Relaxed structures: SnSi2CGe2

In SnSi2CGe2, a fraction x of the Sn atoms was replaced by Pb. Every composition used one cell of 12 atoms with 2 of these sites, and the atoms and the lattice relaxed.

SnPbSi4C2Ge4 (Cm), relaxed in r2SCAN (our DFT code):
{"group": "Cm", "cell": {"a": 19.936, "b": 3.829, "c": 6.642, "beta": 109.46}, "sites": [["C", "2a", 0.2781, 0, 0.9336], ["C", "2a", 0.2789, 0.5, 0.4567], ["Ge", "2a", 0.1319, 0.5, 0.6327], ["Ge", "2a", 0.1336, 0, 0.1325], ["Ge", "2a", 0.4587, 0, 0.7933], ["Ge", "2a", 0.4642, 0.5, 0.2963], ["Pb", "2a", 0.3198, 0.5, 0.1517], ["Si", "2a", 0.005, 0.5, 0.5083], ["Si", "2a", 0.0058, 0, 0.0028], ["Si", "2a", 0.1785, 0, 0.8434], ["Si", "2a", 0.1786, 0.5, 0.3473], ["Sn", "2a", 0.3168, 0, 0.6514]]}

SnPbSi4C2Ge4 (Cm), relaxed in PBEsol (our DFT code) (doubtful: it relaxed to a cell whose proportions differ from the given one's by over 8%):
{"group": "Cm", "cell": {"a": 19.912, "b": 3.819, "c": 6.627, "beta": 109.44}, "sites": [["C", "2a", 0.2786, 0, 0.6227], ["C", "2a", 0.2793, 0.5, 0.102], ["Ge", "2a", 0.1318, 0.5, 0.6309], ["Ge", "2a", 0.1336, 0, 0.1348], ["Ge", "2a", 0.4582, 0, 0.1235], ["Ge", "2a", 0.4638, 0.5, 0.632], ["Pb", "2a", 0.3196, 0.5, 0.4875], ["Si", "2a", 0.005, 0.5, 0.5014], ["Si", "2a", 0.0059, 0, 0.0092], ["Si", "2a", 0.1789, 0.5, 0.01], ["Si", "2a", 0.179, 0, 0.514], ["Sn", "2a", 0.3165, 0, 0.9819]]}

SnPbSi4C2Ge4 (Cm), relaxed in LDA (CP2K):
{"group": "Cm", "cell": {"a": 19.635, "b": 3.77, "c": 6.535, "beta": 109.43}, "sites": [["C", "2a", 0.2202, 0, 0.8957], ["C", "2a", 0.2208, 0.5, 0.3787], ["Ge", "2a", 0.0376, 0, 0.3698], ["Ge", "2a", 0.0417, 0.5, 0.876], ["Ge", "2a", 0.3667, 0.5, 0.8658], ["Ge", "2a", 0.368, 0, 0.3687], ["Pb", "2a", 0.1801, 0, 0.5122], ["Si", "2a", 0.3212, 0, 0.9893], ["Si", "2a", 0.3212, 0.5, 0.4866], ["Si", "2a", 0.4946, 0.5, 0.9921], ["Si", "2a", 0.4953, 0, 0.4979], ["Sn", "2a", 0.1826, 0.5, 0.017]]}

PbSi2CGe2 (Cm), relaxed in r2SCAN (our DFT code):
{"group": "Cm", "cell": {"a": 6.692, "b": 3.863, "c": 9.461, "beta": 90.0}, "sites": [["C", "2a", 0.1666, 0.5, 0.5532], ["Ge", "2a", 0.3333, 0, 0.9265], ["Ge", "2a", 0.5, 0.5, 0.2655], ["Pb", "2a", 0.3334, 0, 0.6371], ["Si", "2a", 0.1667, 0.5, 0.3555], ["Si", "2a", 0.5, 0.5, 0.0122]]}

PbSi2CGe2 (Cm), relaxed in PBEsol (our DFT code) (doubtful: it relaxed to a cell whose proportions differ from the given one's by over 8%):
{"group": "Cm", "cell": {"a": 6.676, "b": 3.853, "c": 9.446, "beta": 90.0}, "sites": [["C", "2a", 0.1666, 0.5, 0.4457], ["Ge", "2a", 0.3333, 0, 0.0746], ["Ge", "2a", 0.5, 0.5, 0.7345], ["Pb", "2a", 0.3334, 0, 0.3634], ["Si", "2a", 0.1668, 0.5, 0.6439], ["Si", "2a", 0.5, 0.5, 0.9879]]}

PbSi2CGe2 (started in Cm), relaxed in LDA (CP2K):
{"group": "P3m1", "cell": {"a": 3.796, "c": 9.297}, "sites": [["C", "1b", "1/3", "2/3", 0.5562], ["Ge", "1a", 0, 0, 0.9233], ["Ge", "1c", "2/3", "1/3", 0.2656], ["Pb", "1a", 0, 0, 0.6378], ["Si", "1b", "1/3", "2/3", 0.3563], ["Si", "1c", "2/3", "1/3", 0.0109]]}
